Relaxed structures: Y3MoC3

The amount of La in Y3MoC3 was varied, by putting it in place of one Y atom (site 1 of 2) in cells of 28 and 14 atoms. In each cell the atoms and the lattice relaxed.

Y3MoC3 (Cmcm), relaxed in r2SCAN+SOC:
{"group": "Cmcm", "cell": {"a": 8.824, "b": 10.567, "c": 5.156}, "sites": [["C", "4c", 0, 0.124, 0.25], ["C", "8g", 0.2058, 0.3802, 0.25], ["Mo", "4c", 0, 0.3086, 0.25], ["Y", "4c", 0, 0.1098, 0.75], ["Y", "8g", 0.2168, 0.3838, 0.75]]}

Y3MoC3 (Cmcm), relaxed in HSE06:
{"group": "Cmcm", "cell": {"a": 8.789, "b": 10.547, "c": 5.141}, "sites": [["C", "4c", 0, 0.1243, 0.25], ["C", "8g", 0.2047, 0.38, 0.25], ["Mo", "4c", 0, 0.308, 0.25], ["Y", "4c", 0, 0.1094, 0.75], ["Y", "8g", 0.217, 0.384, 0.75]]}

La substituting for Y (site 1 of 2) in Y3MoC3 (Cmcm), 8.33% La, relaxed in r2SCAN:
{"group": "Imm2", "cell": {"a": 8.88, "b": 10.394, "c": 10.566}, "sites": [["C", "2a", 0, 0, 0.8778], ["C", "2b", 0, 0.5, 0.8727], ["C", "4c", 0.1992, 0, 0.6153], ["C", "4c", 0.2063, 0.5, 0.6199], ["C", "4d", 0, 0.2413, 0.1255], ["C", "8e", 0.2065, 0.2518, 0.3792], ["La", "2b", 0, 0.5, 0.1203], ["Mo", "2a", 0, 0, 0.6915], ["Mo", "2b", 0, 0.5, 0.6897], ["Mo", "4d", 0, 0.2462, 0.3097], ["Y", "2a", 0, 0, 0.1099], ["Y", "4c", 0.2157, 0, 0.3819], ["Y", "4c", 0.2203, 0.5, 0.3853], ["Y", "4d", 0, 0.2498, 0.8912], ["Y", "8e", 0.2156, 0.2521, 0.6159]]}

La substituting for Y (site 1 of 2) in Y3MoC3 (Cmcm), 8.33% La, relaxed in PBEsol:
{"group": "Imm2", "cell": {"a": 8.836, "b": 10.267, "c": 10.379}, "sites": [["C", "2a", 0, 0, 0.8775], ["C", "2b", 0, 0.5, 0.8725], ["C", "4c", 0.2023, 0, 0.6162], ["C", "4c", 0.2095, 0.5, 0.621], ["C", "4d", 0, 0.2418, 0.1259], ["C", "8e", 0.2099, 0.2516, 0.3779], ["La", "2b", 0, 0.5, 0.1212], ["Mo", "2a", 0, 0, 0.6894], ["Mo", "2b", 0, 0.5, 0.6873], ["Mo", "4d", 0, 0.2462, 0.312], ["Y", "2a", 0, 0, 0.1109], ["Y", "4c", 0.2162, 0, 0.3808], ["Y", "4c", 0.2204, 0.5, 0.3837], ["Y", "4d", 0, 0.25, 0.8908], ["Y", "8e", 0.2161, 0.252, 0.6171]]}

La substituting for Y (site 1 of 2) in Y3MoC3 (Cmcm), 8.33% La, relaxed in r2SCAN+SOC:
{"group": "Imm2", "cell": {"a": 8.875, "b": 10.394, "c": 10.568}, "sites": [["C", "2a", 0, 0, 0.8779], ["C", "2b", 0, 0.5, 0.8729], ["C", "4c", 0.1991, 0, 0.6151], ["C", "4c", 0.2062, 0.5, 0.6199], ["C", "4d", 0, 0.2413, 0.1254], ["C", "8e", 0.2065, 0.2518, 0.3793], ["La", "2b", 0, 0.5, 0.1205], ["Mo", "2a", 0, 0, 0.6916], ["Mo", "2b", 0, 0.5, 0.6899], ["Mo", "4d", 0, 0.2461, 0.3096], ["Y", "2a", 0, 0, 0.1099], ["Y", "4c", 0.2156, 0, 0.3819], ["Y", "4c", 0.2204, 0.5, 0.3854], ["Y", "4d", 0, 0.2499, 0.8912], ["Y", "8e", 0.2156, 0.2521, 0.6158]]}

La substituting for Y (site 1 of 2) in Y3MoC3 (Cmcm), 8.33% La, relaxed in HSE06:
{"group": "Imm2", "cell": {"a": 8.842, "b": 10.36, "c": 10.554}, "sites": [["C", "2a", 0, 0, 0.8774], ["C", "2b", 0, 0.5, 0.8724], ["C", "4c", 0.1981, 0, 0.6153], ["C", "4c", 0.2051, 0.5, 0.6203], ["C", "4d", 0, 0.2411, 0.1257], ["C", "8e", 0.2052, 0.252, 0.3792], ["La", "2b", 0, 0.5, 0.1195], ["Mo", "2a", 0, 0, 0.6921], ["Mo", "2b", 0, 0.5, 0.6904], ["Mo", "4d", 0, 0.2463, 0.309], ["Y", "2a", 0, 0, 0.1094], ["Y", "4c", 0.2157, 0, 0.3821], ["Y", "4c", 0.2204, 0.5, 0.3857], ["Y", "4d", 0, 0.25, 0.8917], ["Y", "8e", 0.2159, 0.2519, 0.6156]]}

La substituting for Y (site 1 of 2) in Y3MoC3 (Cmcm), 16.7% La, relaxed in r2SCAN:
14
Lattice="0 0 -5.2426 -4.46 -5.2944 0 -4.46 5.2944 0" pbc="T T T"
C -4.46 -3.946 -3.932
Mo -4.46 -2.005 -3.932
C -6.308 -1.283 -3.932
C -2.612 -1.283 -3.932
Y -6.37 1.221 -3.932
Y -2.55 1.221 -3.932
Y -4.46 4.147 -3.932
La -4.46 -4.027 -1.311
Y -6.412 -1.232 -1.311
Y -2.508 -1.232 -1.311
C -6.237 1.216 -1.311
C -2.683 1.216 -1.311
Mo -4.46 2.015 -1.311
C -4.46 3.972 -1.311

La substituting for Y (site 1 of 2) in Y3MoC3 (Cmcm), 16.7% La, relaxed in PBEsol:
14
Lattice="0 0 -5.1776 -4.4413 -5.1929 0 -4.4413 5.1929 0" pbc="T T T"
C -4.441 -3.867 -3.883
Mo -4.441 -1.939 -3.883
C -6.312 -1.274 -3.883
C -2.571 -1.274 -3.883
Y -6.35 1.212 -3.883
Y -2.533 1.212 -3.883
Y -4.441 4.064 -3.883
La -4.441 -3.934 -1.294
Y -6.39 -1.226 -1.294
Y -2.493 -1.226 -1.294
C -6.239 1.201 -1.294
C -2.643 1.201 -1.294
Mo -4.441 1.953 -1.294
C -4.441 3.894 -1.294

La substituting for Y (site 1 of 2) in Y3MoC3 (Cmcm), 16.7% La, relaxed in r2SCAN+SOC:
14
Lattice="0 0 -5.2427 -4.459 -5.2947 0 -4.459 5.2947 0" pbc="T T T"
C -4.459 -3.948 -3.932
Mo -4.459 -2.005 -3.932
C -6.306 -1.282 -3.932
C -2.612 -1.282 -3.932
Y -6.368 1.22 -3.932
Y -2.55 1.22 -3.932
Y -4.459 4.147 -3.932
La -4.459 -4.027 -1.311
Y -6.411 -1.232 -1.311
Y -2.507 -1.232 -1.311
C -6.235 1.215 -1.311
C -2.682 1.215 -1.311
Mo -4.459 2.016 -1.311
C -4.459 3.973 -1.311

La substituting for Y (site 1 of 2) in Y3MoC3 (Cmcm), 16.7% La, relaxed in HSE06:
14
Lattice="0 0 -5.2251 -4.4423 -5.2898 0 -4.4423 5.2898 0" pbc="T T T"
C -4.442 -3.941 -3.919
Mo -4.442 -2.011 -3.919
C -6.271 -1.282 -3.919
C -2.614 -1.282 -3.919
Y -6.348 1.217 -3.919
Y -2.536 1.217 -3.919
Y -4.442 4.149 -3.919
La -4.442 -4.034 -1.306
Y -6.388 -1.226 -1.306
Y -2.496 -1.226 -1.306
C -6.204 1.219 -1.306
C -2.681 1.219 -1.306
Mo -4.442 2.02 -1.306
C -4.442 3.963 -1.306
